Relaxed structures: Cd3ZnS4

In strained Cd3ZnS4, one Zn atom in 4 was replaced by Ga or Sb. All runs used one cell of 32 atoms, in which the atoms and the lattice normal to the strained plane relaxed.

Cd3ZnS4 (P3m1), under -2.4% of biaxial strain in the (0001) plane (on the ordered crystal's own axes), relaxed in LDA (VASP):
{"group": "P3m1", "cell": {"a": 3.874, "c": 13.487}, "sites": [["Cd", "1a", 0, 0, 0.7553], ["Cd", "1b", "1/3", "2/3", 0.0147], ["Cd", "1b", "1/3", "2/3", 0.4963], ["S", "1a", 0, 0, 0.4205], ["S", "1a", 0, 0, 0.9382], ["S", "1b", "1/3", "2/3", 0.1985], ["S", "1b", "1/3", "2/3", 0.6791], ["Zn", "1a", 0, 0, 0.2512]]}

Ga substituting for Zn in Cd3ZnS4 (P3m1), under -2.4% of biaxial strain in the (0001) plane (on the ordered crystal's own axes), 1 in 4, relaxed in LDA (VASP):
{"group": "P3m1", "cell": {"a": 7.749, "c": 13.596}, "sites": [["Cd", "1a", 0, 0, 0.7569], ["Cd", "1b", "1/3", "2/3", 0.0149], ["Cd", "1b", "1/3", "2/3", 0.4981], ["Cd", "3d", 0.3353, 0.1676, 0.498], ["Cd", "3d", 0.3354, 0.1677, 0.0127], ["Cd", "3d", 0.5, 0.0001, 0.7552], ["Ga", "1a", 0, 0, 0.2493], ["S", "1a", 0, 0, 0.4197], ["S", "1a", 0, 0, 0.9392], ["S", "1b", "1/3", "2/3", 0.1984], ["S", "1b", "1/3", "2/3", 0.6791], ["S", "3d", 0.0005, 0.5003, 0.4207], ["S", "3d", 0.0014, 0.5007, 0.9373], ["S", "3d", 0.3323, 0.1661, 0.6792], ["S", "3d", 0.3388, 0.1694, 0.1974], ["Zn", "3d", 0.0024, 0.5012, 0.2531]]}

Sb substituting for Zn in Cd3ZnS4 (P3m1), under -2.4% of biaxial strain in the (0001) plane (on the ordered crystal's own axes), 1 in 4, spin-polarized, relaxed in LDA (VASP):
32
Lattice="-3.8745 6.7108 0.0205 -3.8745 -6.7108 -0.0614 0.0766 0.0884 13.679" pbc="T T T"
Cd -1.94 1.139 0.061
Cd -3.864 -2.216 0.245
Cd -5.835 1.122 0.281
S -3.877 4.068 2.446
S -2.143 1.236 2.551
S -3.852 -2.201 2.721
S -5.973 1.052 2.747
Zn -5.77 -3.331 3.38
Zn -3.995 0.079 3.4
Zn -5.828 3.25 3.409
Sb -0.579 -0.442 3.741
S -5.793 -3.248 5.674
S -3.749 0.089 5.693
S -5.677 3.497 5.703
S -7.574 0.24 6.092
Cd -3.806 -2.174 6.683
Cd -5.514 1.334 6.876
Cd -1.926 1.264 6.891
Cd -3.799 4.608 6.903
S -3.785 -2.12 9.169
S -5.699 1.224 9.326
S -1.909 1.207 9.35
S -3.821 4.549 9.361
Cd -3.802 -6.606 10.247
Cd -5.694 -3.242 10.244
Cd -1.926 -3.259 10.333
Cd -3.823 0.04 10.388
S -5.644 -3.233 12.706
S -1.93 -3.301 12.793
S -7.643 0.106 12.756
S -3.846 0.09 12.847
Cd -3.796 4.519 13.663
